CaLaAg2As2 (P-3m1)

CaLaAg2As2 was modelled from CaLaPd2As2 (P-3m1) by replacing Pd by Ag.

Method
Our DFT code relaxed the cell in r2SCAN, with our DFT code's soft PAW datasets, plane waves to 500 eV, Gaussian smearing of 0.1 eV. A copy was also relaxed with PBEsol (our DFT code).

Computing times, on virtual CPUs of a shared AMD EPYC server
Method | k-points | One run
r2SCAN (our DFT code) | 9×9×4 | 29 s on 1 CPU
PBEsol (our DFT code) | 9×9×4 | 20 s on 1 CPU
MGGAC (VASP) | 9×9×4 | not given
r2SCAN+SOC (our DFT code) | 9×9×4 | 58 s on 1 CPU
HSE06 (our DFT code) | 7×7×3 | 50 s on 2 CPUs
One run is the wall time to compute the 6-atom cell from scratch, at fixed geometry with those k-points, plus any analysis of its bands, orbitals and charges, which differs between methods.

The plasma energy is the unscreened one, from the bands' slopes on the Fermi surface, which was sampled on a fine grid of its own, and not on the k-mesh. It is not the plasmon's energy, which is shifted by transitions between bands. Among metals that have been measured, Drude fits to optical data mostly come within 10% of such values for simple and noble metals. They are up to about 40% lower for transition metals and their compounds, and lower still for strongly correlated ones. The mean over directions is a root mean square, and can be far from the value in any one direction: here the values in the basal plane and along c differ by a factor of up to 1.9. The resistivity is only the part that phonons cause in a perfect, ordered crystal, by the Boltzmann equation with harmonic phonons and no thermal expansion. In tests, half of 74 compounds measured 1.1 to 2 times r2SCAN's value, or 1.2 to 2.1 times PBEsol's, in part from their defects. A quarter measured more, carbides often several times as much, and a few about a third less than was computed. The mean over directions is the inverse of the mean conductivity, and is near a polycrystal's value.

Structure
{"space_group": "P-3m1 (No. 164)", "abc_angstrom": [4.465, 4.465, 8.049], "angles": [90, 90, 120], "sites": [["Ca", "1a", 0, 0, 0], ["As", "2d", 0.6667, 0.3333, 0.2417], ["Ag", "2d", 0.3333, 0.6667, 0.2507], ["La", "1b", 0, 0, 0.5]]}

Properties
Formation energy (eV/atom): r2SCAN gives −0.894, PBEsol gives −0.797
Volume per atom (Å³): r2SCAN gives 23.16, PBEsol gives 22.30
Resistivity from phonons at 300 K (mean over directions), in μΩ cm: r2SCAN gives 81.8, PBEsol gives 56.4
Drude plasma energy (mean over directions), in eV: r2SCAN gives 2.86, PBEsol gives 3.02

It has no band gap in r2SCAN. It has none in HSE06 either.

Stability
At 0 K, r2SCAN finds no imaginary vibration in a supercell of 192 atoms.